Relaxed structures: MgCd5S4Te2

In MgCd5S4Te2, one Cd atom in 15 (site 3 of 5) was replaced by Cu, Zn or Au. All runs used one cell of 36 atoms, in which the atoms and the lattice relaxed.

MgCd5S4Te2 (Cm), relaxed in r2SCAN+D3(BJ):
{"group": "Cm", "cell": {"a": 15.791, "b": 4.285, "c": 10.134, "beta": 105.48}, "sites": [["Cd", "2a", 0.0555, 0, 0.5818], ["Cd", "2a", 0.128, 0, 0.2256], ["Cd", "2a", 0.2287, 0.5, 0.9547], ["Cd", "2a", 0.2773, 0.5, 0.5626], ["Cd", "2a", 0.3844, 0, 0.2946], ["Mg", "2a", 0.4247, 0, 0.8764], ["S", "2a", 0.1891, 0, 0.4856], ["S", "2a", 0.2451, 0, 0.0977], ["S", "2a", 0.3458, 0.5, 0.8207], ["S", "2a", 0.3966, 0.5, 0.4333], ["Te", "2a", 0.0135, 0.5, 0.1526], ["Te", "2a", 0.0655, 0.5, 0.7605]]}

MgCd5S4Te2 (Cm), relaxed in PBEsol0:
{"group": "Cm", "cell": {"a": 15.702, "b": 4.259, "c": 10.077, "beta": 105.37}, "sites": [["Cd", "2a", 0.0556, 0, 0.5828], ["Cd", "2a", 0.1276, 0, 0.2257], ["Cd", "2a", 0.229, 0.5, 0.9556], ["Cd", "2a", 0.277, 0.5, 0.5613], ["Cd", "2a", 0.3845, 0, 0.2946], ["Mg", "2a", 0.4246, 0, 0.876], ["S", "2a", 0.1886, 0, 0.4849], ["S", "2a", 0.2452, 0, 0.0986], ["S", "2a", 0.3445, 0.5, 0.8192], ["S", "2a", 0.3973, 0.5, 0.4336], ["Te", "2a", 0.0137, 0.5, 0.1527], ["Te", "2a", 0.0664, 0.5, 0.7609]]}

Cu substituting for Cd (site 3 of 5) in MgCd5S4Te2 (Cm), 1 in 15, relaxed in r2SCAN:
36
Lattice="-2.6743 0 9.8563 7.9443 -6.3091 0.0037 7.9443 6.3091 0.0037" pbc="T T T"
S 3.641 0.013 1
S 11.585 2.09 1.004
S 11.4 -2.103 1.087
Te 7.83 -3.992 1.525
Te 7.83 -0.214 1.525
Te 7.725 4.206 1.505
Cd 1.425 0.073 2.224
Cd 9.37 2.03 2.227
Cu 9.424 -2.103 2.283
Cd 5.367 -4.195 2.881
Cd 5.367 -0.011 2.881
Cd 5.237 4.206 2.869
S 5.159 -2.103 4.309
S 13.11 0.007 4.293
S 5.166 2.096 4.289
S 9.623 -2.103 4.6
S 1.68 0.011 4.76
S 9.624 2.092 4.764
Cd 2.907 -2.103 5.534
Cd 10.835 -0.045 5.525
Cd 2.891 2.148 5.521
Cd 7.329 -2.103 5.684
Cd -0.675 0.006 5.735
Cd 7.269 2.097 5.738
Te 6.967 -4.187 7.522
Te 6.967 -0.019 7.522
Te 6.961 4.206 7.534
S 3.267 -2.103 8.066
S 11.21 0 8.08
S 3.266 2.103 8.076
Mg 4.41 4.206 8.63
Mg 4.419 -4.197 8.655
Mg 4.419 -0.009 8.655
Cd 1.08 -2.103 9.42
Cd 9.01 -0.058 9.448
Cd 1.065 2.161 9.444

Cu substituting for Cd (site 3 of 5) in MgCd5S4Te2 (Cm), 1 in 15, relaxed in PBEsol:
36
Lattice="-2.6463 0 9.7744 7.8784 -6.2439 0.0083 7.8784 6.2439 0.0083" pbc="T T T"
S 3.621 0.015 1.002
S 11.499 2.067 1.01
S 11.315 -2.081 1.095
Te 7.777 -3.93 1.522
Te 7.777 -0.233 1.522
Te 7.672 4.163 1.491
Cd 1.415 0.079 2.197
Cd 9.293 2.003 2.206
Cu 9.384 -2.081 2.289
Cd 5.219 4.163 2.847
Cd 5.34 -4.151 2.864
Cd 5.34 -0.011 2.864
S 5.121 -2.081 4.286
S 13.009 0.006 4.27
S 5.131 2.075 4.262
S 9.538 -2.081 4.562
S 1.661 0.012 4.71
S 9.539 2.07 4.719
Cd 2.878 -2.081 5.479
Cd 10.746 -0.043 5.474
Cd 2.867 2.125 5.466
Cd 7.271 -2.081 5.649
Cd -0.664 0.009 5.689
Cd 7.214 2.073 5.698
Te 6.914 -4.143 7.476
Te 6.914 -0.019 7.476
Te 6.913 4.163 7.482
S 3.217 -2.081 7.987
S 11.094 0.002 8.002
S 3.215 2.08 7.994
Mg 4.371 -4.155 8.594
Mg 4.371 -0.008 8.594
Mg 4.365 4.163 8.552
Cd 1.073 -2.081 9.354
Cd 8.939 -0.058 9.383
Cd 1.061 2.139 9.375

Cu substituting for Cd (site 3 of 5) in MgCd5S4Te2 (Cm), 1 in 15, relaxed in r2SCAN+D3(BJ):
36
Lattice="-2.6622 0 9.8027 7.9035 -6.2704 0.0024 7.9035 6.2704 0.0024" pbc="T T T"
S 3.626 0.014 0.993
S 11.53 2.076 0.995
S 11.342 -2.09 1.079
Te 7.79 -3.964 1.514
Te 7.79 -0.216 1.514
Te 7.683 4.18 1.495
Cd 1.419 0.073 2.206
Cd 9.323 2.017 2.208
Cu 9.382 -2.09 2.268
Cd 5.342 -4.17 2.866
Cd 5.342 -0.01 2.866
Cd 5.212 4.18 2.854
S 5.129 -2.09 4.288
S 13.04 0.007 4.272
S 5.136 2.083 4.27
S 9.573 -2.09 4.57
S 1.672 0.011 4.731
S 9.575 2.079 4.733
Cd 2.89 -2.09 5.506
Cd 10.777 -0.046 5.497
Cd 2.874 2.136 5.495
Cd 7.293 -2.09 5.648
Cd -0.669 0.005 5.699
Cd 7.235 2.085 5.701
Te 6.925 -4.162 7.481
Te 6.925 -0.018 7.481
Te 6.92 4.18 7.494
S 3.248 -2.09 8.023
S 11.149 0 8.035
S 3.246 2.09 8.033
Mg 4.393 -4.172 8.609
Mg 4.393 -0.008 8.609
Mg 4.384 4.18 8.583
Cd 1.072 -2.09 9.367
Cd 8.96 -0.058 9.392
Cd 1.057 2.148 9.39

Cu substituting for Cd (site 3 of 5) in MgCd5S4Te2 (Cm), 1 in 15, relaxed in HSE06:
36
Lattice="-2.6705 0 9.8773 7.9568 -6.3103 0.0102 7.9568 6.3103 0.0102" pbc="T T T"
S 3.638 0.013 1.009
S 11.594 2.09 1.019
S 11.454 -2.103 1.087
Te 7.825 -3.966 1.52
Te 7.825 -0.241 1.52
Te 7.744 4.207 1.501
Cd 1.417 0.087 2.228
Cd 9.374 2.017 2.239
Cu 9.473 -2.103 2.319
Cd 5.364 -4.19 2.891
Cd 5.364 -0.017 2.891
Cd 5.262 4.207 2.877
S 5.175 -2.103 4.33
S 13.145 0.01 4.31
S 5.189 2.094 4.299
S 9.642 -2.103 4.658
S 1.675 0.015 4.766
S 9.631 2.088 4.776
Cd 2.906 -2.103 5.534
Cd 10.865 -0.038 5.543
Cd 2.908 2.141 5.533
Cd 7.338 -2.103 5.73
Cd -0.678 0.01 5.764
Cd 7.278 2.093 5.774
Te 6.987 -4.189 7.56
Te 6.987 -0.017 7.56
Te 6.979 4.207 7.561
S 3.266 -2.103 8.073
S 11.241 0.005 8.103
S 3.284 2.099 8.093
Mg 4.427 4.207 8.648
Mg 4.434 -4.189 8.666
Mg 4.434 -0.018 8.666
Cd 1.084 -2.103 9.444
Cd 9.043 -0.053 9.475
Cd 1.086 2.157 9.465

Zn substituting for Cd (site 3 of 5) in MgCd5S4Te2 (Cm), 1 in 15, relaxed in r2SCAN:
36
Lattice="-2.6776 0 9.7756 7.9012 -6.4447 -0.0106 7.9012 6.4447 -0.0106" pbc="T T T"
S 11.524 2.145 0.944
S 11.343 -2.148 1.028
S 3.623 0.003 0.955
Te 7.808 -4.19 1.518
Te 7.808 -0.106 1.518
Te 7.679 4.296 1.487
Zn 9.318 -2.148 2.222
Cd 1.408 0.008 2.202
Cd 9.309 2.14 2.191
Cd 5.332 -4.295 2.85
Cd 5.332 -0.002 2.85
Cd 5.229 4.296 2.865
S 5.113 -2.148 4.208
S 13.018 0.008 4.208
S 5.117 2.141 4.219
S 9.589 -2.148 4.578
S 1.691 -0.008 4.746
S 9.592 2.156 4.735
Cd 2.894 -2.148 5.501
Cd 10.766 -0.009 5.46
Cd 2.865 2.157 5.47
Cd 7.244 -2.148 5.621
Cd -0.68 -0.005 5.691
Cd 7.221 2.153 5.681
Te 6.901 -4.28 7.401
Te 6.901 -0.017 7.401
Te 6.901 4.296 7.432
S 3.281 -2.148 8.028
S 11.14 -0.007 8.01
S 3.239 2.155 8.021
Mg 4.372 -4.302 8.588
Mg 4.372 0.005 8.588
Mg 4.359 4.296 8.555
Cd 1.067 -2.148 9.333
Cd 8.918 -0.026 9.347
Cd 1.017 2.174 9.357

Zn substituting for Cd (site 3 of 5) in MgCd5S4Te2 (Cm), 1 in 15, relaxed in PBEsol:
36
Lattice="-2.6487 0 9.689 7.8328 -6.3914 -0.006 7.8328 6.3914 -0.006" pbc="T T T"
S 11.435 2.127 0.946
S 11.26 -2.13 1.027
S 3.603 0.004 0.952
Te 7.748 -4.153 1.513
Te 7.748 -0.108 1.513
Te 7.625 4.261 1.476
Zn 9.251 -2.13 2.214
Cd 1.402 0.009 2.179
Cd 9.235 2.121 2.173
Cd 5.297 -4.26 2.834
Cd 5.297 -0.001 2.834
Cd 5.201 4.261 2.844
S 5.076 -2.13 4.178
S 12.914 0.006 4.183
S 5.081 2.124 4.189
S 9.508 -2.13 4.55
S 1.677 -0.008 4.699
S 9.51 2.138 4.693
Cd 2.867 -2.13 5.445
Cd 10.674 -0.007 5.409
Cd 2.841 2.138 5.415
Cd 7.186 -2.13 5.583
Cd -0.667 -0.004 5.647
Cd 7.166 2.134 5.641
Te 6.845 -4.244 7.345
Te 6.845 -0.017 7.345
Te 6.851 4.261 7.375
S 3.237 -2.13 7.948
S 11.024 -0.007 7.934
S 3.191 2.137 7.94
Mg 4.322 -4.268 8.516
Mg 4.322 0.007 8.516
Mg 4.313 4.261 8.474
Cd 1.059 -2.13 9.26
Cd 8.84 -0.025 9.275
Cd 1.007 2.156 9.281

Zn substituting for Cd (site 3 of 5) in MgCd5S4Te2 (Cm), 1 in 15, relaxed in r2SCAN+D3(BJ):
36
Lattice="-2.6667 0 9.7164 7.8575 -6.4122 -0.0138 7.8575 6.4122 -0.0138" pbc="T T T"
S 3.608 0.004 0.942
S 11.466 2.134 0.929
S 11.28 -2.137 1.014
Te 7.766 -4.171 1.506
Te 7.766 -0.104 1.506
Te 7.636 4.275 1.476
Zn 9.267 -2.137 2.203
Cd 1.406 0.006 2.185
Cd 9.264 2.131 2.171
Cd 5.305 -4.275 2.832
Cd 5.305 0 2.832
Cd 5.199 4.275 2.847
S 5.079 -2.137 4.177
S 12.94 0.007 4.178
S 5.083 2.13 4.192
S 9.537 -2.137 4.547
S 1.684 -0.008 4.717
S 9.541 2.145 4.703
Cd 10.702 -0.01 5.427
Cd 2.844 2.148 5.441
Cd 2.876 -2.137 5.471
Cd 7.203 -2.137 5.578
Cd 7.182 2.143 5.637
Cd -0.675 -0.006 5.651
Te 6.853 -4.258 7.35
Te 6.853 -0.017 7.35
Te 6.854 4.275 7.383
S 3.263 -2.137 7.982
S 11.074 -0.008 7.961
S 3.216 2.145 7.975
Mg 4.34 -4.282 8.536
Mg 4.34 0.007 8.536
Mg 4.328 4.275 8.501
Cd 1.055 -2.137 9.273
Cd 8.86 -0.027 9.283
Cd 1.003 2.165 9.297

Zn substituting for Cd (site 3 of 5) in MgCd5S4Te2 (Cm), 1 in 15, relaxed in PBEsol0:
36
Lattice="-2.643 0 9.6679 7.8159 -6.3743 -0.0059 7.8159 6.3743 -0.0059" pbc="T T T"
S 3.585 0.003 0.949
S 11.401 2.122 0.943
S 11.236 -2.125 1.02
Te 7.722 -4.147 1.509
Te 7.722 -0.103 1.509
Te 7.604 4.25 1.476
Zn 9.224 -2.125 2.207
Cd 1.392 0.009 2.177
Cd 9.208 2.116 2.171
Cd 5.275 -4.248 2.824
Cd 5.275 -0.002 2.824
Cd 5.183 4.25 2.836
S 5.065 -2.125 4.169
S 12.885 0.007 4.172
S 5.069 2.118 4.178
S 9.486 -2.125 4.546
S 1.672 -0.007 4.69
S 9.488 2.132 4.684
Cd 2.862 -2.125 5.434
Cd 10.653 -0.007 5.401
Cd 2.837 2.132 5.407
Cd 7.167 -2.125 5.573
Cd -0.669 -0.004 5.633
Cd 7.146 2.128 5.627
Te 6.837 -4.234 7.329
Te 6.837 -0.016 7.329
Te 6.84 4.25 7.356
S 3.237 -2.125 7.932
S 11.011 -0.007 7.919
S 3.195 2.131 7.925
Mg 4.325 -4.255 8.497
Mg 4.325 0.006 8.497
Mg 4.316 4.25 8.46
Cd 1.061 -2.125 9.238
Cd 8.829 -0.024 9.253
Cd 1.013 2.149 9.259

Zn substituting for Cd (site 3 of 5) in MgCd5S4Te2 (Cm), 1 in 15, relaxed in HSE06:
36
Lattice="-2.6741 0 9.7968 7.9129 -6.4424 -0.0046 7.9129 6.4424 -0.0046" pbc="T T T"
S 11.374 -2.147 1.038
S 3.624 0.002 0.967
S 11.537 2.145 0.963
Te 7.811 -4.191 1.515
Te 7.811 -0.104 1.515
Te 7.693 4.295 1.484
Zn 9.333 -2.147 2.235
Cd 1.4 0.011 2.207
Cd 9.313 2.137 2.202
Cd 5.34 -4.292 2.857
Cd 5.34 -0.003 2.857
Cd 5.248 4.295 2.87
S 5.132 -2.147 4.227
S 13.05 0.007 4.23
S 5.137 2.14 4.234
S 9.598 -2.147 4.607
S 9.599 2.154 4.749
S 1.686 -0.007 4.753
Cd 2.9 -2.147 5.507
Cd 10.79 -0.005 5.474
Cd 2.877 2.153 5.479
Cd 7.252 -2.147 5.659
Cd -0.682 -0.004 5.72
Cd 7.231 2.151 5.715
Te 6.923 -4.279 7.437
Te 6.923 -0.016 7.437
Te 6.922 4.295 7.465
S 3.289 -2.147 8.039
S 11.165 -0.006 8.029
S 3.252 2.153 8.034
Mg 4.387 -4.298 8.608
Mg 4.387 0.003 8.608
Mg 4.375 4.295 8.574
Cd 1.081 -2.147 9.36
Cd 8.949 -0.021 9.377
Cd 1.036 2.169 9.381

Au substituting for Cd (site 3 of 5) in MgCd5S4Te2 (Cm), 1 in 15, relaxed in r2SCAN:
36
Lattice="-2.7024 0 9.9203 7.9879 -6.3183 -0.0071 7.9879 6.3183 -0.0071" pbc="T T T"
S 11.753 -2.106 0.952
S 3.633 0.009 1.034
S 11.621 2.097 1.027
Te 7.742 -4.132 1.514
Te 7.742 -0.08 1.514
Te 7.761 4.212 1.524
Au 9.473 -2.106 1.612
Cd 1.428 0.059 2.278
Cd 9.416 2.048 2.271
Cd 5.309 -4.185 2.965
Cd 5.309 -0.027 2.965
Cd 5.311 4.212 2.977
S 5.182 -2.106 4.405
S 13.17 0.013 4.351
S 5.182 2.093 4.358
S 9.671 -2.106 4.651
S 1.676 0.013 4.816
S 9.664 2.094 4.809
Cd 2.895 -2.106 5.597
Cd 10.858 -0.08 5.554
Cd 2.87 2.186 5.561
Cd 7.418 -2.106 5.747
Cd -0.685 0.013 5.81
Cd 7.302 2.093 5.803
Te 7.002 -4.187 7.588
Te 7.002 -0.025 7.588
Te 6.988 4.212 7.596
S 3.26 -2.106 8.138
S 11.296 0.01 8.096
S 3.308 2.096 8.103
Mg 4.44 -4.203 8.676
Mg 4.44 -0.009 8.676
Mg 4.422 4.212 8.697
Cd 9.101 0.022 9.439
Cd 1.114 2.084 9.446
Cd 1.063 -2.106 9.502

Au substituting for Cd (site 3 of 5) in MgCd5S4Te2 (Cm), 1 in 15, relaxed in PBEsol:
36
Lattice="-2.6705 0 9.8187 7.9214 -6.257 0.0005 7.9214 6.257 0.0005" pbc="T T T"
S 11.584 -2.086 1.002
S 3.623 0.011 1.011
S 11.544 2.075 1.011
Te 7.713 -4.054 1.495
Te 7.713 -0.117 1.495
Te 7.729 4.171 1.491
Au 9.435 -2.086 2.105
Cd 1.427 0.074 2.22
Cd 9.348 2.012 2.221
Cd 5.308 -4.161 2.908
Cd 5.308 -0.011 2.908
Cd 5.306 4.171 2.9
S 5.138 -2.086 4.328
S 13.069 0.002 4.302
S 5.148 2.083 4.301
S 9.572 -2.086 4.652
S 1.656 0.017 4.737
S 9.578 2.069 4.738
Cd 2.869 -2.086 5.499
Cd 10.794 -0.047 5.493
Cd 2.872 2.133 5.492
Cd 7.297 -2.086 5.708
Cd -0.675 0.015 5.734
Cd 7.246 2.071 5.734
Te 6.953 -4.157 7.524
Te 6.953 -0.015 7.524
Te 6.943 4.171 7.511
S 3.21 -2.086 8.015
S 11.174 0.008 8.009
S 3.253 2.078 8.009
Mg 4.391 -4.157 8.585
Mg 4.391 -0.015 8.585
Mg 4.384 4.171 8.591
Cd 1.061 -2.086 9.397
Cd 9.023 -0.014 9.381
Cd 1.102 2.1 9.38

Au substituting for Cd (site 3 of 5) in MgCd5S4Te2 (Cm), 1 in 15, relaxed in r2SCAN+D3(BJ):
36
Lattice="-2.6891 0 9.8559 7.9502 -6.279 -0.0067 7.9502 6.279 -0.0067" pbc="T T T"
S 11.706 -2.093 0.953
S 3.619 0.011 1.028
S 11.57 2.082 1.022
Te 7.701 -4.107 1.502
Te 7.701 -0.079 1.502
Te 7.725 4.186 1.513
Au 9.435 -2.093 1.631
Cd 1.422 0.062 2.258
Cd 9.372 2.031 2.251
Cd 5.286 -4.16 2.949
Cd 5.286 -0.026 2.949
Cd 5.294 4.186 2.964
S 13.106 0.013 4.332
S 5.156 2.08 4.338
S 5.154 -2.093 4.384
S 9.622 -2.093 4.589
S 1.668 0.014 4.783
S 9.618 2.079 4.776
Cd 10.803 -0.083 5.515
Cd 2.852 2.176 5.522
Cd 2.878 -2.093 5.564
Cd 7.387 -2.093 5.696
Cd -0.678 0.013 5.772
Cd 7.272 2.08 5.765
Te 6.97 -4.156 7.541
Te 6.97 -0.03 7.541
Te 6.952 4.186 7.554
S 11.241 0.009 8.039
S 3.291 2.084 8.046
S 3.243 -2.093 8.088
Mg 4.419 -4.178 8.617
Mg 4.419 -0.008 8.617
Mg 4.398 4.186 8.642
Cd 1.059 -2.093 9.442
Cd 9.06 0.019 9.38
Cd 1.11 2.074 9.386

Au substituting for Cd (site 3 of 5) in MgCd5S4Te2 (Cm), 1 in 15, relaxed in HSE06:
36
Lattice="-2.7008 0 9.9298 7.9952 -6.328 -0.0038 7.9952 6.328 -0.0038" pbc="T T T"
S 11.754 -2.109 0.968
S 3.634 0.009 1.035
S 11.629 2.1 1.031
Te 7.744 -4.122 1.507
Te 7.744 -0.096 1.507
Te 7.776 4.219 1.512
Au 9.484 -2.109 1.7
Cd 1.422 0.064 2.273
Cd 9.417 2.045 2.269
Cd 5.312 -4.192 2.965
Cd 5.312 -0.027 2.965
Cd 5.332 4.219 2.969
S 5.192 -2.109 4.404
S 13.193 0.011 4.352
S 5.198 2.098 4.356
S 9.677 -2.109 4.692
S 1.672 0.015 4.814
S 9.667 2.095 4.81
Cd 2.896 -2.109 5.587
Cd 10.878 -0.073 5.559
Cd 2.883 2.182 5.562
Cd 7.414 -2.109 5.779
Cd -0.688 0.015 5.826
Cd 7.307 2.095 5.823
Te 7.015 -4.197 7.609
Te 7.015 -0.021 7.609
Te 7.002 4.219 7.607
S 3.262 -2.109 8.134
S 11.312 0.012 8.108
S 3.317 2.098 8.112
Mg 4.447 -4.204 8.678
Mg 4.447 -0.015 8.678
Mg 4.434 4.219 8.699
Cd 1.071 -2.109 9.512
Cd 9.121 0.015 9.46
Cd 1.126 2.094 9.464
